Relaxed structures: NaYF4

In NaYF4, every Na atom was replaced by Li, K or Rb. Each began in the structure of NaYF4, and the atoms and the lattice relaxed within its symmetry.

NaYF4 (P4/mmm), relaxed in r2SCAN (VASP):
{"group": "P4/mmm", "cell": {"a": 3.786, "c": 5.432}, "sites": [["F", "4i", 0, 0.5, 0.2666], ["Na", "1a", 0, 0, 0], ["Y", "1d", 0.5, 0.5, 0.5]]}

NaYF4 (P4/mmm), relaxed in PBEsol (VASP):
{"group": "P4/mmm", "cell": {"a": 3.775, "c": 5.48}, "sites": [["F", "4i", 0, 0.5, 0.2697], ["Na", "1a", 0, 0, 0], ["Y", "1d", 0.5, 0.5, 0.5]]}

NaYF4 (P4/mmm), relaxed in LDA (GPAW):
{"group": "P4/mmm", "cell": {"a": 3.711, "c": 5.336}, "sites": [["F", "4i", 0, 0.5, 0.2662], ["Na", "1a", 0, 0, 0], ["Y", "1d", 0.5, 0.5, 0.5]]}

LiYF4 (P4/mmm), unstable to distortion according to a learned potential, relaxed in PBEsol (VASP):
{"group": "P4/mmm", "cell": {"a": 3.72, "c": 5.184}, "sites": [["F", "4i", 0, 0.5, 0.2544], ["Li", "1a", 0, 0, 0], ["Y", "1d", 0.5, 0.5, 0.5]]}

LiYF4 (P4/mmm), unstable to distortion according to a learned potential, relaxed in LDA (GPAW):
{"group": "P4/mmm", "cell": {"a": 3.661, "c": 5.08}, "sites": [["F", "4i", 0, 0.5, 0.2521], ["Li", "1a", 0, 0, 0], ["Y", "1d", 0.5, 0.5, 0.5]]}

KYF4 (P4/mmm), relaxed in PBEsol (VASP):
{"group": "P4/mmm", "cell": {"a": 3.82, "c": 6.154}, "sites": [["F", "4i", 0, 0.5, 0.2961], ["K", "1a", 0, 0, 0], ["Y", "1d", 0.5, 0.5, 0.5]]}

KYF4 (P4/mmm), relaxed in LDA (GPAW):
{"group": "P4/mmm", "cell": {"a": 3.753, "c": 5.994}, "sites": [["F", "4i", 0, 0.5, 0.2933], ["K", "1a", 0, 0, 0], ["Y", "1d", 0.5, 0.5, 0.5]]}

RbYF4 (P4/mmm), relaxed in r2SCAN (VASP):
{"group": "P4/mmm", "cell": {"a": 3.849, "c": 6.547}, "sites": [["F", "4i", 0, 0.5, 0.3078], ["Rb", "1a", 0, 0, 0], ["Y", "1d", 0.5, 0.5, 0.5]]}

RbYF4 (P4/mmm), relaxed in PBEsol (VASP):
{"group": "P4/mmm", "cell": {"a": 3.833, "c": 6.499}, "sites": [["F", "4i", 0, 0.5, 0.3072], ["Rb", "1a", 0, 0, 0], ["Y", "1d", 0.5, 0.5, 0.5]]}

RbYF4 (P4/mmm), relaxed in LDA (GPAW):
{"group": "P4/mmm", "cell": {"a": 3.765, "c": 6.371}, "sites": [["F", "4i", 0, 0.5, 0.3057], ["Rb", "1a", 0, 0, 0], ["Y", "1d", 0.5, 0.5, 0.5]]}
